Relaxed structures: SrCaRhGa

Films of SrCaRhGa with (11-20) faces were cut to different thicknesses. Each has the bulk's composition, and bare surfaces. Indices refer to the conventional cell of the ordered crystal (R3m). The in-plane lattice was held at the bulk's, and all atoms relaxed.

SrCaRhGa (R3m), relaxed in PBEsol:
{"group": "R3m", "cell": {"a": 4.256, "c": 22.686}, "sites": [["Ca", "3a", 0, 0, 0.1738], ["Ga", "3a", 0, 0, 0.7602], ["Rh", "3a", 0, 0, 0.4259], ["Sr", "3a", 0, 0, 0.0015]]}

The (11-20) surface of SrCaRhGa (R3m), 4.3 Å film, relaxed in r2SCAN:
8
Lattice="8.2147 0.0858 0 -2.2773 7.0093 0 0 0 15.1278" pbc="T T F"
Ga 4.16 6.063 6.052
Sr 7.011 3.072 6.355
Ca 3.332 1.87 6.736
Rh 4.579 4.236 7.537
Rh 5.717 0.731 7.591
Ca 2.194 5.375 8.392
Sr 5.873 6.576 8.773
Ga 5.299 2.558 9.076

The (11-20) surface of SrCaRhGa (R3m), 4.3 Å film, relaxed in PBEsol:
8
Lattice="7.951 -0.0003 0 -2.2777 7.0106 0 0 0 15.1278" pbc="T T F"
Ga 3.958 6.003 6.049
Sr 6.784 2.999 6.374
Ca 3.18 1.814 6.731
Rh 4.39 4.175 7.53
Rh 5.529 0.67 7.597
Ca 2.041 5.319 8.397
Sr 5.646 6.504 8.754
Ga 5.097 2.498 9.079

The (11-20) surface of SrCaRhGa (R3m), 6.4 Å film, relaxed in r2SCAN:
12
Lattice="8.2147 0.0858 0 -2.2773 7.0093 0 0 0 17.2556" pbc="T T F"
Sr 6.974 3.431 6.381
Ga 4.19 5.318 6.525
Rh 5.713 0.613 6.587
Ca 3.256 2.279 6.662
Sr 8.142 0.088 8.628
Ga 5.473 1.769 8.628
Rh 4.709 4.124 8.628
Ca 2.072 5.946 8.628
Ca 3.256 2.279 10.593
Rh 5.713 0.613 10.669
Ga 4.19 5.318 10.73
Sr 6.974 3.431 10.875

The (11-20) surface of SrCaRhGa (R3m), 6.4 Å film, relaxed in PBEsol:
12
Lattice="7.951 -0.0003 0 -2.2777 7.0106 0 0 0 17.2556" pbc="T T F"
Sr 6.732 3.371 6.415
Ga 3.98 5.251 6.508
Rh 5.542 0.55 6.594
Ca 3.128 2.211 6.659
Sr 7.875 -0.001 8.628
Ga 5.28 1.722 8.628
Rh 4.501 4.057 8.628
Ca 1.932 5.916 8.628
Ca 3.128 2.211 10.596
Rh 5.542 0.55 10.662
Ga 3.98 5.251 10.748
Sr 6.732 3.371 10.841

The (11-20) surface of SrCaRhGa (R3m), 8.5 Å film, relaxed in r2SCAN:
16
Lattice="8.2147 0.0858 0 -2.2773 7.0093 0 0 0 19.3834" pbc="T T F"
Sr 6.938 3.4 6.412
Ga 4.152 5.4 6.383
Ca 3.266 2.238 6.714
Rh 5.7 0.664 6.752
Rh 4.687 4.09 8.377
Sr 5.906 7.086 8.525
Ca 2.076 5.87 8.59
Ga 5.44 1.735 8.851
Ga 4.302 5.239 10.533
Ca 3.215 2.365 10.794
Sr 7.044 3.581 10.859
Rh 5.825 0.585 11.006
Rh 4.561 4.168 12.631
Ca 2.128 5.743 12.669
Ga 5.29 1.895 13
Sr 5.799 6.904 12.971

The (11-20) surface of SrCaRhGa (R3m), 8.5 Å film, relaxed in PBEsol:
16
Lattice="7.951 -0.0003 0 -2.2777 7.0106 0 0 0 19.3834" pbc="T T F"
Ga 3.945 5.342 6.375
Sr 6.719 3.334 6.467
Ca 3.126 2.174 6.718
Rh 5.521 0.607 6.766
Rh 4.493 4.018 8.365
Sr 5.649 7.004 8.523
Ca 1.928 5.832 8.598
Ga 5.246 1.673 8.866
Ga 4.107 5.179 10.517
Ca 3.066 2.327 10.785
Sr 6.788 3.498 10.861
Rh 5.632 0.513 11.019
Rh 4.382 4.113 12.618
Ca 1.987 5.679 12.666
Sr 5.58 6.839 12.917
Ga 5.083 1.836 13.008

The (11-20) surface of SrCaRhGa (R3m), 10.6 Å film, relaxed in r2SCAN:
20
Lattice="8.2147 0.0858 0 -2.2773 7.0093 0 0 0 21.5112" pbc="T T F"
Sr 6.912 3.364 6.341
Ga 4.148 5.355 6.424
Rh 5.667 0.624 6.711
Ca 3.214 2.266 6.73
Rh 4.661 4.143 8.512
Sr 5.883 7.076 8.545
Ga 5.424 1.81 8.743
Ca 2.1 5.879 8.657
Rh 5.855 0.518 10.756
Ca 3.192 2.344 10.756
Sr -1.058 3.534 10.756
Ga 4.33 5.181 10.756
Ga 5.424 1.81 12.768
Ca 2.1 5.879 12.855
Rh 4.661 4.143 12.999
Sr 5.883 7.076 12.967
Rh 5.667 0.624 14.8
Ca 3.214 2.266 14.781
Ga 4.148 5.355 15.087
Sr 6.912 3.364 15.17

The (11-20) surface of SrCaRhGa (R3m), 10.6 Å film, relaxed in PBEsol:
20
Lattice="7.951 -0.0003 0 -2.2777 7.0106 0 0 0 21.5112" pbc="T T F"
Sr 6.685 3.315 6.419
Ga 3.93 5.311 6.422
Rh 5.49 0.581 6.746
Ca 3.086 2.205 6.749
Rh 4.462 4.078 8.501
Sr 5.628 6.988 8.573
Ca 1.951 5.841 8.678
Ga 5.235 1.756 8.786
Rh 5.679 0.409 10.756
Ca 3.035 2.275 10.756
Sr -1.036 3.546 10.756
Ga 4.137 5.073 10.756
Ga 5.235 1.756 12.725
Ca 1.951 5.841 12.833
Sr 5.628 6.988 12.938
Rh 4.462 4.078 13.01
Rh 5.49 0.581 14.765
Ca 3.086 2.205 14.762
Sr 6.685 3.315 15.092
Ga 3.93 5.311 15.089
